Relaxed structures: InS

In InS, one In atom in 16 was replaced by Ca, Y or Rh. All runs used one cell of 32 atoms, in which the atoms and the lattice relaxed.

Ca substituting for In in InS (Pnnm), 1 in 16, spin-polarized, relaxed in HSE06:
32
Lattice="-9.2168 -0.0042 0 4.6084 0.0021 7.9729 -0.0079 10.8541 0" pbc="T T T"
In -4.079 1.322 0
Ca -8.991 1.437 0
S -4.821 3.728 0
S -0.198 4.002 0
S -8.941 7.003 0
S -4.407 7.15 0
In -0.694 9.226 0
In -5.181 9.57 0
S -2.414 1.724 1.921
S -7.12 1.683 2.005
In -6.372 4.065 2.016
In -1.711 4.18 2
In -7.401 6.697 2.026
In -2.929 6.705 2.045
S -6.715 9.14 1.994
S -2.16 9.135 2.053
S 0.163 7.139 3.943
In -3.97 1.313 3.963
In 0.638 1.316 4.01
S -4.767 3.724 3.978
S -0.158 3.726 3.995
S -4.445 7.137 4.03
In -5.138 9.577 3.959
In -0.529 9.579 4.014
In -2.792 6.699 5.947
In 1.679 6.707 5.927
S 2.448 9.137 5.92
S -2.512 1.685 5.968
In -1.763 4.068 5.957
In 2.898 4.182 5.973
S -2.106 9.142 5.979
S 2.194 1.727 6.052

Ca substituting for In in InS (Pnnm), 1 in 16, spin-polarized, relaxed in PBEsol (doubtful: it relaxed to a cell whose proportions differ from the given one's by over 8%):
32
Lattice="-8.1258 -0.0165 0 4.0629 0.0083 7.9027 0.0086 11.1394 0" pbc="T T T"
In -3.802 1.367 0
Ca -7.949 1.471 0
S -4.046 3.886 0
S -8.06 4.092 0
S -0.004 7.094 0
S -4.072 7.253 0
In -0.317 9.523 0
In -4.383 9.773 0
S -1.988 1.692 1.926
In -1.629 4.223 1.948
S -6.051 1.68 2.023
In -5.731 4.187 1.997
In -6.416 6.898 1.981
In -2.404 6.902 2.004
S -6.122 9.443 1.957
S -2.052 9.43 1.991
In -3.734 1.374 3.916
S 0.049 3.903 3.936
S -0.025 7.26 3.938
In -4.39 9.777 3.944
In 0.329 1.382 3.987
S -4.014 3.895 3.967
S -4.088 7.252 3.965
In -0.327 9.786 3.959
S -1.988 1.689 5.88
In -1.668 4.195 5.906
In -2.353 6.906 5.922
In 1.659 6.911 5.899
S 2.011 9.438 5.912
S -2.06 9.452 5.945
S 2.075 1.7 5.977
In 2.434 4.231 5.954

Ca substituting for In in InS (Pnnm), 1 in 16, spin-polarized, relaxed in r2SCAN:
32
Lattice="-8.8199 -0.0025 0 4.4099 0.0013 7.9868 -0.0096 11.0053 0" pbc="T T T"
In -3.969 1.342 0
Ca -8.657 1.463 0
S -4.543 3.801 0
S -0.086 4.06 0
S -8.66 7.071 0
S -4.295 7.229 0
In -0.572 9.386 0
In -4.94 9.695 0
S -2.247 1.732 1.919
S -6.744 1.692 2.003
In -6.131 4.128 2.015
In -1.654 4.229 1.993
In -7.066 6.792 2.023
In -2.756 6.807 2.034
S -6.516 9.286 1.993
S -2.118 9.283 2.038
In -3.839 1.333 3.972
In 0.571 1.334 4.015
S -4.491 3.794 3.984
S -0.081 3.795 4.003
S -4.319 7.22 4.017
S 0.091 7.221 3.969
In -4.894 9.703 3.965
In -0.484 9.704 4.022
S 2.292 9.285 5.949
S -2.334 1.693 5.984
In -1.721 4.13 5.972
In 2.756 4.23 5.994
In -2.656 6.793 5.963
In 1.654 6.808 5.953
S -2.106 9.287 5.994
S 2.163 1.733 6.068

Ca substituting for In in InS (Pnnm), 1 in 16, spin-polarized, relaxed in r2SCAN+D3(BJ)-ATM (doubtful: it relaxed to a cell whose proportions differ from the given one's by over 8%):
32
Lattice="-8.4941 -0.0117 0 4.247 0.0058 7.9562 0.0014 11.0566 0" pbc="T T T"
In -3.872 1.347 0
Ca -8.312 1.451 0
S -4.312 3.832 0
S -0.006 4.069 0
S -8.41 7.07 0
S -4.191 7.24 0
In -0.492 9.44 0
In -4.713 9.729 0
S -2.119 1.715 1.915
S -6.412 1.684 2.012
In -5.926 4.153 2.008
In -1.616 4.228 1.974
In -6.777 6.827 2.01
In -2.611 6.837 2.02
S -6.337 9.344 1.978
S -2.088 9.339 2.02
In -3.746 1.341 3.953
In 0.501 1.347 4.003
S -4.262 3.827 3.979
S -0.015 3.833 3.978
S -4.209 7.237 3.994
S 0.038 7.243 3.963
In -4.686 9.738 3.954
In -0.439 9.744 4.003
S -2.165 1.69 5.944
In -1.679 4.159 5.948
In -2.53 6.833 5.946
In 1.636 6.843 5.936
S 2.159 9.344 5.936
S 2.128 1.721 6.041
In 2.631 4.233 5.982
S -2.09 9.35 5.978

Y substituting for In in InS (Pnnm), 1 in 16, relaxed in HSE06:
32
Lattice="-9.0571 -0.0073 0 4.5285 0.0037 7.9755 0.0087 10.9263 0" pbc="T T T"
In -3.941 1.265 0
Y -8.861 1.594 0
S -4.66 3.694 0
S -0.233 4.117 0
S -4.316 7.139 0
S -8.894 7.156 0
In -5.016 9.573 0
In -0.508 9.579 0
S -7.051 1.727 1.949
S -2.27 1.716 1.927
In -6.229 4.136 1.979
In -7.323 6.748 1.95
S -6.563 9.175 1.987
In -1.738 4.214 2.07
In -2.824 6.788 2.062
S -2.15 9.184 2.066
S -4.658 3.694 3.938
S 0.146 7.114 3.919
In -3.944 1.25 3.97
In 0.585 1.254 4.006
S -0.129 3.698 4.038
In -5.041 9.551 3.987
In -0.512 9.555 3.989
S -4.382 7.11 4.057
In 2.79 4.217 5.905
In 1.704 6.792 5.913
S 2.379 9.188 5.909
S -2.523 1.731 6.027
S 2.259 1.719 6.049
In -1.7 4.14 5.997
In -2.794 6.752 6.025
S -2.035 9.179 5.989

Y substituting for In in InS (Pnnm), 1 in 16, relaxed in PBEsol (doubtful: it relaxed to a cell whose proportions differ from the given one's by over 8%):
32
Lattice="-8.1124 -0.0079 0 4.0562 0.004 7.9283 0.0082 11.1696 0" pbc="T T T"
In -3.786 1.323 0
Y -7.992 1.688 0
S -3.999 3.853 0
S -8.096 4.252 0
S -4.04 7.231 0
S -0.053 7.323 0
In -4.351 9.744 0
In -0.329 9.833 0
S -6.105 1.707 1.926
S -1.926 1.7 1.922
In -6.455 6.921 1.93
In -5.683 4.229 1.985
In -1.68 4.25 2.007
In -2.383 6.94 2.034
S -6.029 9.433 2.004
S -2.097 9.441 2.104
In 0.26 1.323 3.884
S -0.021 7.175 3.902
In -4.276 9.71 3.909
In -3.796 1.319 4.044
S -4.002 3.849 3.958
S 0.054 3.853 3.97
S -4.077 7.171 4.026
In -0.22 9.713 4.02
S 1.959 9.445 5.824
In -1.627 4.233 5.943
In 2.376 4.254 5.921
In 1.674 6.944 5.895
S -1.973 9.437 5.924
S -2.049 1.711 6.002
S 2.13 1.704 6.006
In -2.399 6.925 5.998

Y substituting for In in InS (Pnnm), 1 in 16, relaxed in r2SCAN:
32
Lattice="-8.7288 -0.008 0 4.3644 0.004 7.9958 0.0091 11.0621 0" pbc="T T T"
In -3.866 1.287 0
Y -8.568 1.613 0
S -4.427 3.764 0
S -0.144 4.17 0
S -8.651 7.246 0
S -4.216 7.214 0
In -4.815 9.686 0
In -0.472 9.711 0
S -6.722 1.729 1.948
S -2.141 1.724 1.927
In -6.028 4.189 1.987
In -7.039 6.832 1.951
S -6.383 9.302 2
In -1.704 4.254 2.061
In -2.679 6.874 2.062
S -2.136 9.317 2.092
S 0.086 7.176 3.933
In -3.844 1.276 4
In 0.52 1.28 3.996
S -4.426 3.759 3.956
S -0.061 3.763 4.04
In -4.799 9.659 3.981
In -0.434 9.663 4.015
S -4.279 7.172 4.063
In 2.661 4.258 5.935
In 1.685 6.878 5.934
S 2.228 9.321 5.904
S -2.358 1.733 6.048
In -1.663 4.193 6.009
In -2.674 6.836 6.045
S -2.019 9.306 5.996
S 2.224 1.728 6.068

Y substituting for In in InS (Pnnm), 1 in 16, relaxed in r2SCAN+D3(BJ)-ATM (doubtful: it relaxed to a cell whose proportions differ from the given one's by over 8%):
32
Lattice="-8.4123 -0.0129 0 4.2062 0.0065 7.9676 0.0147 11.1189 0" pbc="T T T"
In -3.795 1.299 0
Y -8.255 1.616 0
S -4.207 3.803 0
S -0.062 4.194 0
S -4.117 7.236 0
S 0.009 7.291 0
In -4.606 9.726 0
In -0.444 9.769 0
S -6.395 1.719 1.944
S -2.028 1.718 1.925
In -6.752 6.871 1.941
In -5.833 4.213 1.986
In -1.675 4.259 2.036
S -6.201 9.362 2.002
In -2.539 6.905 2.051
S -2.119 9.376 2.112
S 0.033 7.186 3.92
In -4.544 9.694 3.945
In -3.769 1.293 4.011
In 0.437 1.299 3.957
S -4.207 3.796 3.958
S -0.001 3.803 4.01
S -4.173 7.18 4.048
In -0.338 9.701 4.023
In 2.531 4.265 5.932
In 1.667 6.912 5.917
S 2.087 9.382 5.856
S -2.189 1.726 6.023
S 2.178 1.724 6.042
In -1.627 4.219 5.982
In -2.546 6.878 6.027
S -1.995 9.369 5.965

Rh substituting for In in InS (Pnnm), 1 in 16, relaxed in HSE06:
32
Lattice="-8.8529 -0.0375 0 4.4265 0.0188 8.0259 0.0452 10.8059 0" pbc="T T T"
In -3.765 1.214 0
Rh -0.019 1.617 0
S -4.483 3.618 0
S -8.763 3.925 0
S -4.243 7.029 0
S -8.665 7.144 0
In -4.88 9.469 0
In -0.329 9.726 0
S -1.783 1.727 1.646
S -7.115 1.599 1.65
In -6.204 3.956 1.891
In -1.493 4.237 2.024
In -7.085 6.637 1.95
In -2.678 6.744 2.007
S -6.438 9.087 1.983
S -2.05 9.148 2.012
In 0.099 1.216 3.492
S -4.561 3.585 3.855
S -4.22 6.988 4.037
S 0.207 7.006 3.989
In -4.935 9.372 3.988
In -0.508 9.391 4.038
S -0.134 3.604 4.171
In -4.327 1.197 4.533
In 2.933 4.256 6.002
In 1.749 6.763 6.019
S -2.012 9.105 6.043
S 2.376 9.167 6.014
In -1.778 3.975 6.135
In -2.658 6.655 6.076
S -2.688 1.618 6.376
S 2.643 1.746 6.38

Rh substituting for In in InS (Pnnm), 1 in 16, relaxed in PBEsol (doubtful: it relaxed to a cell whose proportions differ from the given one's by over 8%):
32
Lattice="-7.9167 0.0105 0 3.9583 -0.0052 7.9192 -0.0194 11.0917 0" pbc="T T T"
In -3.878 1.337 0
Rh -7.913 1.612 0
S -3.898 3.868 0
S -7.874 3.953 0
S -3.946 7.167 0
S -0.043 7.373 0
In -4.109 9.669 0
In -0.137 10.008 0
S -6.205 1.673 1.656
S -1.697 1.669 1.682
In -5.725 4.178 1.883
In -1.72 4.204 2.005
In -6.225 6.914 1.964
In -2.185 6.936 1.98
S -5.926 9.429 1.981
S -1.996 9.449 2.054
In 0.057 1.293 3.632
S -3.954 3.754 3.805
In -4.078 9.664 3.807
S -0.019 7.148 3.962
S -3.977 7.153 3.957
S 0.004 3.749 4.114
In -0.12 9.659 4.112
In -3.902 1.298 4.288
In 2.238 4.199 5.914
In 1.773 6.931 5.939
S -1.967 9.424 5.939
S 1.963 9.444 5.866
In -1.767 4.173 6.036
In -2.267 6.909 5.955
S 2.262 1.664 6.237
S -2.246 1.668 6.263

Rh substituting for In in InS (Pnnm), 1 in 16, relaxed in r2SCAN:
32
Lattice="-8.4706 -0.0164 0 4.2353 0.0082 8.0241 0.0167 10.97 0" pbc="T T T"
In -3.77 1.27 0
Rh -0.005 1.61 0
S -4.223 3.74 0
S -8.399 3.963 0
S -4.106 7.13 0
S -8.393 7.267 0
In -4.636 9.596 0
In -0.318 9.881 0
S -6.723 1.64 1.663
S -1.756 1.714 1.691
In -5.972 4.07 1.893
In -1.553 4.243 2.036
In -6.771 6.768 1.962
In -2.499 6.853 2.014
S -6.239 9.255 1.984
S -2.035 9.311 2.063
In 0.123 1.253 3.562
S -4.298 3.667 3.853
In -4.624 9.544 3.933
S -4.125 7.091 4.024
S 0.111 7.099 4
In -0.388 9.552 4.091
S -0.063 3.675 4.171
In -4.112 1.245 4.462
In 2.683 4.251 5.988
In 1.737 6.861 6.01
S -2.004 9.264 6.041
S 2.2 9.319 5.961
In -1.737 4.078 6.131
In -2.536 6.776 6.062
S 2.479 1.722 6.333
S -2.487 1.648 6.362

Rh substituting for In in InS (Pnnm), 1 in 16, relaxed in r2SCAN+D3(BJ)-ATM (doubtful: it relaxed to a cell whose proportions differ from the given one's by over 8%):
32
Lattice="-8.028 0.0037 0 4.014 -0.0019 7.9649 -0.0107 11.1111 0" pbc="T T T"
In -3.869 1.326 0
Rh -8.028 1.613 0
S -3.963 3.845 0
S -7.985 3.985 0
S -3.959 7.195 0
S -0.021 7.394 0
In -4.227 9.688 0
In -0.202 10.027 0
S -6.293 1.687 1.669
S -1.728 1.698 1.701
In -5.755 4.179 1.89
In -1.67 4.229 2.024
In -6.353 6.905 1.965
In -2.257 6.94 2
S -5.976 9.412 1.976
S -2.007 9.444 2.077
In 0.075 1.282 3.6
S -4.026 3.73 3.83
In -4.181 9.689 3.816
S -3.998 7.185 3.989
S 0.016 7.183 3.976
S -0.012 3.728 4.135
In -0.167 9.687 4.149
In -3.939 1.284 4.365
In 2.344 4.228 5.941
S 2.007 9.442 5.888
In -2.339 6.903 6
In 1.757 6.938 5.964
S -1.962 9.411 5.989
In -1.741 4.177 6.075
S -2.279 1.685 6.295
S 2.286 1.696 6.264
